Relaxed structures: Pt3Zn3Sn2

The amount of Al in Pt3Zn3Sn2 was varied, by putting it in place of one Zn atom (site 1 of 2) in cells of 32 and 16 atoms. In each cell the atoms and the lattice relaxed.

Pt3Zn3Sn2 (Pmm2), relaxed in r2SCAN (VASP):
{"group": "Pmm2", "cell": {"a": 4.808, "b": 5.979, "c": 4.644}, "sites": [["Pt", "1b", 0, 0.5, 0.3732], ["Pt", "2h", 0.5, 0.2377, 0.1272], ["Sn", "1a", 0, 0, 0.345], ["Sn", "1d", 0.5, 0.5, 0.6369], ["Zn", "1c", 0.5, 0, 0.6601], ["Zn", "2g", 0, 0.2743, 0.8652]]}

Pt3Zn3Sn2 (Pmm2), relaxed in PBEsol (VASP):
{"group": "Pmm2", "cell": {"a": 4.76, "b": 5.893, "c": 4.655}, "sites": [["Pt", "1b", 0, 0.5, 0.3644], ["Pt", "2h", 0.5, 0.2397, 0.1315], ["Sn", "1a", 0, 0, 0.3465], ["Sn", "1d", 0.5, 0.5, 0.6382], ["Zn", "1c", 0.5, 0, 0.6647], ["Zn", "2g", 0, 0.2718, 0.8615]]}

Pt3Zn3Sn2 (Pmm2), relaxed in optB88-vdW (CP2K):
{"group": "Pmm2", "cell": {"a": 5.003, "b": 6.15, "c": 4.666}, "sites": [["Pt", "1b", 0, 0.5, 0.3826], ["Pt", "2h", 0.5, 0.2352, 0.1164], ["Sn", "1a", 0, 0, 0.3522], ["Sn", "1d", 0.5, 0.5, 0.6253], ["Zn", "1c", 0.5, 0, 0.6503], ["Zn", "2g", 0, 0.28, 0.8785]]}

Al substituting for Zn (site 1 of 2) in Pt3Zn3Sn2 (Pmm2), 8.33% Al, relaxed in r2SCAN (VASP):
{"group": "Imm2", "cell": {"a": 9.635, "b": 12.064, "c": 9.226}, "sites": [["Al", "2b", 0, 0.5, 0.4197], ["Pt", "4d", 0, 0.1178, 0.6872], ["Pt", "4d", 0, 0.1182, 0.1856], ["Pt", "4d", 0, 0.3827, 0.1947], ["Pt", "4d", 0, 0.3834, 0.6805], ["Pt", "8e", 0.2482, 0.2513, 0.0637], ["Sn", "4c", 0.2466, 0, 0.0777], ["Sn", "4c", 0.2496, 0.5, 0.0763], ["Sn", "4d", 0, 0.2466, 0.4331], ["Sn", "4d", 0, 0.2513, 0.9297], ["Zn", "2a", 0, 0, 0.4207], ["Zn", "2a", 0, 0, 0.9201], ["Zn", "2b", 0, 0.5, 0.9196], ["Zn", "8e", 0.2488, 0.3624, 0.8162], ["Zn", "8e", 0.2492, 0.1382, 0.8177]]}

Al substituting for Zn (site 1 of 2) in Pt3Zn3Sn2 (Pmm2), 8.33% Al, relaxed in PBEsol (VASP):
{"group": "Imm2", "cell": {"a": 9.519, "b": 11.865, "c": 9.279}, "sites": [["Al", "2b", 0, 0.5, 0.4158], ["Pt", "4d", 0, 0.1194, 0.6849], ["Pt", "4d", 0, 0.1195, 0.1833], ["Pt", "4d", 0, 0.3811, 0.1909], ["Pt", "4d", 0, 0.3818, 0.6783], ["Pt", "8e", 0.2486, 0.2507, 0.0688], ["Sn", "4c", 0.2465, 0, 0.0766], ["Sn", "4c", 0.2495, 0.5, 0.0759], ["Sn", "4d", 0, 0.2463, 0.4319], ["Sn", "4d", 0, 0.2515, 0.9294], ["Zn", "2a", 0, 0, 0.4178], ["Zn", "2a", 0, 0, 0.9167], ["Zn", "2b", 0, 0.5, 0.9156], ["Zn", "8e", 0.2488, 0.1374, 0.82], ["Zn", "8e", 0.249, 0.3646, 0.8192]]}

Al substituting for Zn (site 1 of 2) in Pt3Zn3Sn2 (Pmm2), 16.7% Al, relaxed in r2SCAN (VASP):
{"group": "Fmm2", "cell": {"a": 9.498, "b": 12.354, "c": 9.17}, "sites": [["Al", "4a", 0, 0, 0.5818], ["Pt", "8b", 0.25, 0.25, 0.4338], ["Pt", "8c", 0, 0.1153, 0.3208], ["Pt", "8c", 0, 0.1158, 0.8054], ["Sn", "8c", 0, 0.2471, 0.0713], ["Sn", "8d", 0.2464, 0, 0.9224], ["Zn", "4a", 0, 0, 0.0849], ["Zn", "16e", 0.2483, 0.1378, 0.1815]]}

Al substituting for Zn (site 1 of 2) in Pt3Zn3Sn2 (Pmm2), 16.7% Al, relaxed in PBEsol (VASP):
{"group": "Fmm2", "cell": {"a": 9.487, "b": 11.987, "c": 9.24}, "sites": [["Al", "4a", 0, 0, 0.5831], ["Pt", "8b", 0.25, 0.25, 0.4304], ["Pt", "8c", 0, 0.1178, 0.3222], ["Pt", "8c", 0, 0.118, 0.8087], ["Sn", "8c", 0, 0.2463, 0.0701], ["Sn", "8d", 0.246, 0, 0.9235], ["Zn", "4a", 0, 0, 0.0867], ["Zn", "16e", 0.2483, 0.1366, 0.1801]]}

Al substituting for Zn (site 1 of 2) in Pt3Zn3Sn2 (Pmm2), 16.7% Al, relaxed in optB88-vdW (CP2K):
{"group": "Fmm2", "cell": {"a": 9.816, "b": 13.085, "c": 9.095}, "sites": [["Al", "4a", 0, 0, 0.5719], ["Pt", "8b", 0.25, 0.25, 0.4396], ["Pt", "8c", 0, 0.1125, 0.3205], ["Pt", "8c", 0, 0.1126, 0.794], ["Sn", "8c", 0, 0.2459, 0.0681], ["Sn", "8d", 0.2412, 0, 0.9216], ["Zn", "4a", 0, 0, 0.0858], ["Zn", "16e", 0.2472, 0.1421, 0.1887]]}
